Relaxed structures: BiCuSeO

A uniaxial stress strained BiCuSeO along [100]. Positive strain is tensile. Indices refer to the conventional cell of the ordered crystal (P4/nmm). The atoms and the rest of the lattice relaxed, so that the only stress is the imposed one.

BiCuSeO (P4/nmm), -1.6% uniaxial strain along [100], relaxed in PBE (Quantum ESPRESSO) (doubtful):
{"group": "Pmmn", "origin": 2, "cell": {"a": 3.886, "b": 3.969, "c": 9.16}, "sites": [["Bi", "2b", 0.25, 0.75, 0.1399], ["Cu", "2a", 0.25, 0.25, 0.5016], ["O", "2a", 0.25, 0.25, 0.0016], ["Se", "2b", 0.25, 0.75, 0.6734]]}

BiCuSeO (P4/nmm), -0.8% uniaxial strain along [100], relaxed in PBE (Quantum ESPRESSO) (doubtful):
{"group": "Pmmn", "origin": 2, "cell": {"a": 3.917, "b": 3.956, "c": 9.107}, "sites": [["Bi", "2b", 0.25, 0.75, 0.1402], ["Cu", "2a", 0.25, 0.25, 0.5008], ["O", "2a", 0.25, 0.25, 0.0007], ["Se", "2b", 0.25, 0.75, 0.6735]]}

BiCuSeO (P4/nmm), +0.8% uniaxial strain along [100], relaxed in PBE (Quantum ESPRESSO) (doubtful):
{"group": "Pmmn", "origin": 2, "cell": {"a": 3.942, "b": 3.981, "c": 9.048}, "sites": [["Bi", "2b", 0.25, 0.75, 0.14], ["Cu", "2a", 0.25, 0.25, 0.5007], ["O", "2a", 0.25, 0.25, 0.0007], ["Se", "2b", 0.25, 0.75, 0.6732]]}

BiCuSeO (P4/nmm), +1.6% uniaxial strain along [100], relaxed in PBE (Quantum ESPRESSO) (doubtful):
{"group": "Pmmn", "origin": 2, "cell": {"a": 3.934, "b": 4.012, "c": 9.016}, "sites": [["Bi", "2b", 0.25, 0.75, 0.14], ["Cu", "2a", 0.25, 0.25, 0.5015], ["O", "2a", 0.25, 0.25, 0.0014], ["Se", "2b", 0.25, 0.75, 0.6731]]}

BiCuSeO (P4/nmm), +1.6% uniaxial strain along [100], other dimensions held, relaxed in PBE (Quantum ESPRESSO) (doubtful):
{"group": "Pmmn", "origin": 2, "cell": {"a": 3.949, "b": 4.012, "c": 9.079}, "sites": [["Bi", "2b", 0.25, 0.75, 0.1391], ["Cu", "2a", 0.25, 0.25, 0.5011], ["O", "2a", 0.25, 0.25, 0.0011], ["Se", "2b", 0.25, 0.75, 0.6725]]}
